Relaxed structures: Mg3SnSe2Te2

Biaxial strain was applied to Mg3SnSe2Te2 in the (11-20) plane. Positive strain is tensile. Indices refer to the conventional cell of the ordered crystal (R3m). The atoms and the rest of the lattice relaxed, so that the only stress is the imposed one.

Mg3SnSe2Te2 (R3m), -2.4% biaxial strain in the (11-20) plane, relaxed in r2SCAN (VASP):
{"group": "Cm", "cell": {"a": 6.968, "b": 4.201, "c": 13.484, "beta": 99.92}, "sites": [["Mg", "2a", 0.1164, 0, 0.3673], ["Mg", "2a", 0.1319, 0.5, 0.8869], ["Mg", "2a", 0.3848, 0, 0.143], ["Se", "2a", 0.2519, 0.5, 0.2513], ["Se", "2a", 0.4847, 0, 0.4719], ["Sn", "2a", 0.3665, 0.5, 0.6096], ["Te", "2a", 0.0088, 0, 0.0115], ["Te", "2a", 0.255, 0, 0.7583]]}

Mg3SnSe2Te2 (R3m), -2.4% biaxial strain in the (11-20) plane, relaxed in PBEsol (VASP):
{"group": "Cm", "cell": {"a": 6.928, "b": 4.18, "c": 13.361, "beta": 99.95}, "sites": [["Mg", "2a", 0.1173, 0, 0.3675], ["Mg", "2a", 0.1314, 0.5, 0.8861], ["Mg", "2a", 0.3843, 0, 0.1431], ["Se", "2a", 0.2517, 0.5, 0.2522], ["Se", "2a", 0.4856, 0, 0.4732], ["Sn", "2a", 0.3668, 0.5, 0.6089], ["Te", "2a", 0.0084, 0, 0.0116], ["Te", "2a", 0.2544, 0, 0.7574]]}

Mg3SnSe2Te2 (R3m), -1.2% biaxial strain in the (11-20) plane, relaxed in r2SCAN (VASP):
{"group": "Cm", "cell": {"a": 7.054, "b": 4.16, "c": 13.65, "beta": 99.92}, "sites": [["Mg", "2a", 0.1192, 0, 0.3673], ["Mg", "2a", 0.1305, 0.5, 0.8871], ["Mg", "2a", 0.383, 0, 0.143], ["Se", "2a", 0.2514, 0.5, 0.251], ["Se", "2a", 0.4875, 0, 0.4718], ["Sn", "2a", 0.3682, 0.5, 0.61], ["Te", "2a", 0.0064, 0, 0.0114], ["Te", "2a", 0.2539, 0, 0.7584]]}

Mg3SnSe2Te2 (R3m), -1.2% biaxial strain in the (11-20) plane, relaxed in PBEsol (VASP):
{"group": "Cm", "cell": {"a": 7.013, "b": 4.138, "c": 13.525, "beta": 99.95}, "sites": [["Mg", "2a", 0.1198, 0, 0.3675], ["Mg", "2a", 0.1301, 0.5, 0.8862], ["Mg", "2a", 0.3828, 0, 0.143], ["Se", "2a", 0.2514, 0.5, 0.252], ["Se", "2a", 0.4882, 0, 0.4732], ["Sn", "2a", 0.3682, 0.5, 0.6092], ["Te", "2a", 0.0062, 0, 0.0115], ["Te", "2a", 0.2534, 0, 0.7574]]}

Mg3SnSe2Te2 (R3m), +1.2% biaxial strain in the (11-20) plane, relaxed in r2SCAN (VASP):
{"group": "Cm", "cell": {"a": 7.225, "b": 4.086, "c": 13.981, "beta": 99.92}, "sites": [["Mg", "2a", 0.1211, 0.5, 0.8567], ["Mg", "2a", 0.3721, 0, 0.1121], ["Mg", "2a", 0.3728, 0.5, 0.6321], ["Se", "2a", 0.0061, 0.5, 0.5288], ["Se", "2a", 0.2525, 0, 0.75], ["Sn", "2a", 0.1275, 0, 0.3892], ["Te", "2a", 0.2484, 0.5, 0.242], ["Te", "2a", 0.4995, 0.5, 0.9892]]}

Mg3SnSe2Te2 (R3m), +1.2% biaxial strain in the (11-20) plane, relaxed in PBEsol (VASP):
{"group": "Cm", "cell": {"a": 7.184, "b": 4.061, "c": 13.853, "beta": 99.95}, "sites": [["Mg", "2a", 0.1209, 0.5, 0.8571], ["Mg", "2a", 0.3725, 0, 0.1135], ["Mg", "2a", 0.3741, 0.5, 0.6322], ["Se", "2a", 0.0059, 0.5, 0.5269], ["Se", "2a", 0.2509, 0, 0.7486], ["Sn", "2a", 0.1283, 0, 0.3901], ["Te", "2a", 0.2484, 0.5, 0.2428], ["Te", "2a", 0.499, 0.5, 0.9889]]}

Mg3SnSe2Te2 (R3m), +2.4% biaxial strain in the (11-20) plane, relaxed in r2SCAN (VASP):
{"group": "Cm", "cell": {"a": 7.311, "b": 4.049, "c": 14.147, "beta": 99.92}, "sites": [["Mg", "2a", 0.1266, 0.5, 0.8556], ["Mg", "2a", 0.3562, 0.5, 0.6297], ["Mg", "2a", 0.3739, 0, 0.1108], ["Se", "2a", 0.2689, 0, 0.7526], ["Se", "2a", 0.4988, 0, 0.5298], ["Sn", "2a", 0.1214, 0, 0.3879], ["Te", "2a", 0.0057, 0, 0.9907], ["Te", "2a", 0.2486, 0.5, 0.2429]]}

Mg3SnSe2Te2 (R3m), +2.4% biaxial strain in the (11-20) plane, relaxed in PBEsol (VASP):
{"group": "Cm", "cell": {"a": 7.269, "b": 4.026, "c": 14.018, "beta": 99.95}, "sites": [["Mg", "2a", 0.1228, 0.5, 0.8568], ["Mg", "2a", 0.3692, 0.5, 0.6316], ["Mg", "2a", 0.3736, 0, 0.1131], ["Se", "2a", 0.0024, 0.5, 0.527], ["Se", "2a", 0.2545, 0, 0.7492], ["Sn", "2a", 0.126, 0, 0.3897], ["Te", "2a", 0.0023, 0, 0.9894], ["Te", "2a", 0.2492, 0.5, 0.2432]]}

Mg3SnSe2Te2 (R3m), +2.4% biaxial strain in the (11-20) plane, other dimensions held, relaxed in r2SCAN (VASP):
{"group": "Cm", "cell": {"a": 7.311, "b": 4.122, "c": 14.147, "beta": 99.92}, "sites": [["Mg", "2a", 0.1229, 0.5, 0.8555], ["Mg", "2a", 0.3644, 0.5, 0.6299], ["Mg", "2a", 0.3724, 0, 0.1109], ["Se", "2a", 0.0034, 0.5, 0.5298], ["Se", "2a", 0.2618, 0, 0.7518], ["Sn", "2a", 0.1248, 0, 0.3881], ["Te", "2a", 0.002, 0, 0.9907], ["Te", "2a", 0.2484, 0.5, 0.2433]]}

Mg3SnSe2Te2 (R3m), +2.4% biaxial strain in the (11-20) plane, other dimensions held, relaxed in PBEsol (VASP):
{"group": "Cm", "cell": {"a": 7.269, "b": 4.098, "c": 14.018, "beta": 99.95}, "sites": [["Mg", "2a", 0.1211, 0.5, 0.8567], ["Mg", "2a", 0.3723, 0.5, 0.6313], ["Mg", "2a", 0.3725, 0, 0.1132], ["Se", "2a", 0.005, 0.5, 0.5269], ["Se", "2a", 0.2526, 0, 0.7491], ["Sn", "2a", 0.1277, 0, 0.3897], ["Te", "2a", 0.2487, 0.5, 0.2435], ["Te", "2a", 0.4999, 0.5, 0.9896]]}
